Trigonal Co5Ag6Au from first principles

Co5Ag6Au was derived from Co5Ag6Cu (P3m1; itself made from Ag by substitution) by replacing Cu by Au.

How was it computed?
VASP relaxed the cell in PBE, with PBE PAW potentials (Co, Ag, Au), a 500 eV cutoff, Gaussian smearing of 0.1 eV. A copy was also relaxed with the machine-learned potential PET-OMat-S.

Computing times, on virtual CPUs of a shared server
Method | k-points | Work | Runs | Total CPU time
PBE (VASP) | 15×15×1 | 6 cells of 12 atoms, relaxed | 29 | 11 h
PET-OMat-S | n/a | 6 cells of 12 atoms, relaxed, some with phonons and elastic constants | 273 | 1.6 min
This crystal was computed as one of a series. A total includes any relaxation, mostly from another method's geometry, and further runs for band edges, spin states, other properties or references, whose cells and meshes can differ.

The density of states is a broadened average over interpolated bands, and can be 20% or more from the value at the Fermi level itself. The spins were started parallel, and another order may lie lower.

Where are the atoms?
The crystal is trigonal, P3m1 (No. 156), with a = 2.774 Å, c = 27.253 Å. Its sites are Co 1a (0, 0, 0.9885), 1a (0, 0, 0.1553), 1c (2/3, 1/3, 0.5992), 1a (0, 0, 0.6641), 1c (2/3, 1/3, 0.9235); Au 1a (0, 0, 0.3308); Ag 1b (1/3, 2/3, 0.0727), 1c (2/3, 1/3, 0.2372), 1a (0, 0, 0.5159), 1b (1/3, 2/3, 0.4245), 1a (0, 0, 0.8403), 1b (1/3, 2/3, 0.7481).

What does the calculation predict?
Property | Method and value
Formation energy (eV/atom) | PBE gives 0.250, PET-OMat-S gives 0.255
Spin moment per atom (μB) | PBE gives 0.74
Volume per atom (Å³) | PBE gives 15.13, PET-OMat-S gives 15.10
Bulk modulus (GPa) | PET-OMat-S gives 118
Density of states within 0.4 eV of E_F (states/eV per atom) | PBE gives 0.80

It has no band gap in PBE, and the states at the Fermi level are mainly Co d.

What is known of its stability?
At 0 K, PET-OMat-S finds it unstable, with imaginary vibration in a supercell of 48 atoms (down to 45i cm⁻¹). In PBE it is unstable against its elements.